Relaxed structures: Sr3Co2O5Cl2

Biaxial strain was applied to Sr3Co2O5Cl2 in the (001) plane. Positive strain is tensile. The atoms and the rest of the lattice relaxed, so that the only stress is the imposed one.

Sr3Co2O5Cl2 (I4/mmm), spin-polarized, unstable to distortion according to a learned potential, relaxed in PBEsol (VASP):
{"group": "I4/mmm", "cell": {"a": 3.801, "c": 24.136}, "sites": [["Cl", "4e", 0, 0, 0.2962], ["Co", "4e", 0, 0, 0.4244], ["O", "2b", 0, 0, 0.5], ["O", "8g", 0, 0.5, 0.0859], ["Sr", "2a", 0, 0, 0], ["Sr", "4e", 0, 0, 0.1536]]}

Sr3Co2O5Cl2 (I4/mmm), -2% biaxial strain in the (001) plane, spin-polarized, relaxed in PBEsol (VASP):
{"group": "I4/mmm", "cell": {"a": 3.725, "c": 24.966}, "sites": [["Cl", "4e", 0, 0, 0.2974], ["Co", "4e", 0, 0, 0.426], ["O", "2b", 0, 0, 0.5], ["O", "8g", 0, 0.5, 0.085], ["Sr", "2a", 0, 0, 0], ["Sr", "4e", 0, 0, 0.1516]]}

Sr3Co2O5Cl2 (I4/mmm), -1% biaxial strain in the (001) plane, spin-polarized, relaxed in PBEsol (VASP):
{"group": "I4/mmm", "cell": {"a": 3.763, "c": 24.519}, "sites": [["Cl", "4e", 0, 0, 0.2967], ["Co", "4e", 0, 0, 0.4251], ["O", "2b", 0, 0, 0.5], ["O", "8g", 0, 0.5, 0.0854], ["Sr", "2a", 0, 0, 0], ["Sr", "4e", 0, 0, 0.1527]]}

Sr3Co2O5Cl2 (I4/mmm), +1% biaxial strain in the (001) plane, spin-polarized, relaxed in PBEsol (VASP):
{"group": "I4/mmm", "cell": {"a": 3.839, "c": 23.809}, "sites": [["Cl", "4e", 0, 0, 0.296], ["Co", "4e", 0, 0, 0.4238], ["O", "2b", 0, 0, 0.5], ["O", "8g", 0, 0.5, 0.0862], ["Sr", "2a", 0, 0, 0], ["Sr", "4e", 0, 0, 0.1542]]}

Sr3Co2O5Cl2 (I4/mmm), +2% biaxial strain in the (001) plane, spin-polarized, relaxed in PBEsol (VASP):
{"group": "I4/mmm", "cell": {"a": 3.877, "c": 23.478}, "sites": [["Cl", "4e", 0, 0, 0.2959], ["Co", "4e", 0, 0, 0.423], ["O", "2b", 0, 0, 0.5], ["O", "8g", 0, 0.5, 0.0862], ["Sr", "2a", 0, 0, 0], ["Sr", "4e", 0, 0, 0.1547]]}

Sr3Co2O5Cl2 (I4/mmm), +2% biaxial strain in the (001) plane, other dimensions held, spin-polarized, relaxed in PBEsol (VASP):
{"group": "I4/mmm", "cell": {"a": 3.877, "c": 24.136}, "sites": [["Cl", "4e", 0, 0, 0.299], ["Co", "4e", 0, 0, 0.4248], ["O", "2b", 0, 0, 0.5], ["O", "8g", 0, 0.5, 0.0844], ["Sr", "2a", 0, 0, 0], ["Sr", "4e", 0, 0, 0.1515]]}
